Orthorhombic Ca2SiO4 from first principles

This crystal was modelled from Sr2SiO4 (Fddd) by replacing Sr by Ca.

We optimised the atoms and lattice with plane-wave r2SCAN in our DFT code, keeping the symmetry. For comparison we relaxed it with the hybrid HSE06 (our DFT code) and PBEsol (our DFT code).

Computing times, on virtual CPUs of a shared AMD EPYC server
Method | k-points | One run
r2SCAN (our DFT code) | 6×6×6 | 79 s on 1 CPU
PBEsol (our DFT code) | 6×6×6 | 40 s on 1 CPU
MS0 (VASP) | 6×6×6 | not given
r2SCAN+D4 (our DFT code) | 6×6×6 | 37 s on 1 CPU
HSE06 (our DFT code) | 3×3×3 | 59 s on 1 CPU
PBE0+SOC (our DFT code) | 3×3×3 | 4.3 min on 4 CPUs
One run is the wall time to compute the 14-atom cell from scratch, at fixed geometry with those k-points, plus any analysis of its bands, orbitals and charges, which differs between methods. Semilocal runs correct the energies, forces and stresses of HSE06 (our DFT code) and PBE0+SOC (our DFT code) for a coarse k-mesh, and a single run's time leaves them out.

The HSE06 k-mesh is coarse, which can put its gap about 0.05 eV off.

The crystal is orthorhombic (Fddd). Its primitive cell in fractional coordinates:
a, b, c = 7.82, 6.82, 5.786 Å; α, β, γ = 76.19°, 57.89°, 45.93°
O 0.3097 0.8302 0.482
O 0.9403 0.4198 0.768
O 0.8302 0.3097 0.3781
O 0.4198 0.9403 0.8719
O 0.3781 0.482 0.8302
O 0.8719 0.768 0.4198
O 0.482 0.3781 0.3097
O 0.768 0.8719 0.9403
Si 0.75 0.75 0.75
Si 0.5 0.5 0.5
Ca 0.0624 0.4376 0.0624
Ca 0.1876 0.8124 0.1876
Ca 0.4376 0.0624 0.4376
Ca 0.8124 0.1876 0.8124

At 0 K, r2SCAN finds no imaginary vibration at the zone centre.

Band gap (eV): r2SCAN gives 4.95, HSE06 gives 6.00, PBEsol gives 4.28
Formation energy (eV/atom): r2SCAN gives −3.308, HSE06 gives −3.147, PBEsol gives −3.128
Volume per atom (Å³): r2SCAN gives 13.10, HSE06 gives 13.17, PBEsol gives 12.98
Mean static permittivity: r2SCAN gives 8.4, PBEsol gives 9.0
Bulk modulus (GPa): HSE06 gives 105, PBEsol gives 105
Harmonic-mean electron mass (m_e): r2SCAN gives 0.476, HSE06 gives 0.460, PBEsol gives 0.462

In r2SCAN the gap is indirect; the valence edge is mainly O p; the conduction edge is mainly Ca s and O s.

A sample of this composition has been made, with a cell that fits Pnma (Fan et al., 2021).